Na3Ca3P2Sb (P-62m)

This crystal was derived from Na3Sr3P2Sb (P-62m) by replacing Sr by Ca.

The geometry is from r2SCAN (our DFT code, 500 eV cutoff) under symmetry constraints. Single-point runs followed with the hybrid HSE06 (VASP). Values from PBEsol (our DFT code) and the machine-learned potential PET-OMat-S follow a separate relaxation.

Computing times, on virtual CPUs of a shared AMD EPYC server
Method | k-points | One run
r2SCAN (our DFT code) | 4×4×6 | 38 s on 1 CPU
PBEsol (our DFT code) | 4×4×6 | 24 s on 1 CPU
r2SCAN+D3(BJ) (GPAW) | 4×4×6 | not given
mBEEF (VASP) | 4×4×6 | not given
DD-RSH-CAM (VASP) | 2×2×3 | not given
HSE06 (VASP) | 2×2×4 | not given
PET-OMat-S | n/a | under 1 s on 1 CPU
One run is the wall time to compute the 9-atom cell from scratch, at fixed geometry with those k-points, plus any analysis of its bands, orbitals and charges, which differs between methods. One run of DD-RSH-CAM (VASP) leaves out the run for its permittivity. Semilocal runs correct the energies, forces and stresses of HSE06 (VASP) for a coarse k-mesh, and a single run's time leaves them out.

Spin-orbit coupling is left out of the properties listed below, though the crystal holds Sb. The formation energy's elemental references include orthorhombic P. The HSE06 k-mesh is coarse, which can put its gap about 0.05 eV off.

{"space_group": "P-62m (No. 189)", "abc_angstrom": [7.573, 7.573, 4.454], "angles": [90, 90, 120], "sites": [["Na", "3f", 0, 0.742, 0], ["P", "2c", 0.3333, 0.6667, 0], ["Ca", "3g", 0, 0.4292, 0.5], ["Sb", "1b", 0, 0, 0.5]]}

Property | r2SCAN | HSE06 | PBEsol | PET-OMat-S
Band gap (eV) | 1.14 | 1.32 | 0.69 | n/a
Formation energy (eV/atom) | −0.929 | n/a | −0.766 | −0.754
Volume per atom (Å³) | 24.58 | n/a | 24.05 | 24.97
Bulk modulus (GPa) | n/a | n/a | 41 | 38
Harmonic-mean electron mass (m_e) | 0.274 | 0.212 | 0.217 | n/a
Harmonic-mean hole mass (m_e) | 0.44 | 0.41 | 0.38 | n/a
Shear modulus (GPa) | n/a | n/a | 29 | 27
Debye temperature from elasticity (K) | n/a | n/a | 364 | 350
Highest TO phonon at Γ (cm⁻¹) | 248 | n/a | 247 | 239

In r2SCAN the gap is direct; the valence edge is mainly Sb p; the conduction edge is mainly Ca s and Ca d.

At 0 K, r2SCAN finds no imaginary vibration at the zone centre.